Relaxed structures: Fe5Ni

A uniaxial stress strained Fe5Ni along [100]. Positive strain is tensile. The atoms and the rest of the lattice relaxed, so that the only stress is the imposed one.

Fe5Ni (Cmmm), -1% uniaxial strain along [100], spin-polarized, relaxed in PBEsol:
{"group": "Cmmm", "cell": {"a": 2.784, "b": 3.937, "c": 11.838}, "sites": [["Fe", "2c", 0, 0.5, 0.5], ["Fe", "4k", 0, 0, 0.3334], ["Fe", "4l", 0, 0.5, 0.1661], ["Ni", "2a", 0, 0, 0]]}

Fe5Ni (Cmmm), -0.5% uniaxial strain along [100], spin-polarized, relaxed in PBEsol:
{"group": "Cmmm", "cell": {"a": 2.798, "b": 3.929, "c": 11.814}, "sites": [["Fe", "2c", 0, 0.5, 0.5], ["Fe", "4k", 0, 0, 0.3334], ["Fe", "4l", 0, 0.5, 0.1659], ["Ni", "2a", 0, 0, 0]]}

Fe5Ni (Cmmm), +0.5% uniaxial strain along [100], spin-polarized, relaxed in PBEsol:
{"group": "Cmmm", "cell": {"a": 2.827, "b": 3.913, "c": 11.764}, "sites": [["Fe", "2c", 0, 0.5, 0.5], ["Fe", "4k", 0, 0, 0.3332], ["Fe", "4l", 0, 0.5, 0.1657], ["Ni", "2a", 0, 0, 0]]}

Fe5Ni (Cmmm), +1% uniaxial strain along [100], spin-polarized, relaxed in PBEsol:
{"group": "Cmmm", "cell": {"a": 2.841, "b": 3.904, "c": 11.74}, "sites": [["Fe", "2c", 0, 0.5, 0.5], ["Fe", "4k", 0, 0, 0.3332], ["Fe", "4l", 0, 0.5, 0.1655], ["Ni", "2a", 0, 0, 0]]}

Fe5Ni (Cmmm), +1% uniaxial strain along [100], other dimensions held, spin-polarized, relaxed in PBEsol:
{"group": "Cmmm", "cell": {"a": 2.841, "b": 3.921, "c": 11.789}, "sites": [["Fe", "2c", 0, 0.5, 0.5], ["Fe", "4k", 0, 0, 0.3332], ["Fe", "4l", 0, 0.5, 0.1656], ["Ni", "2a", 0, 0, 0]]}
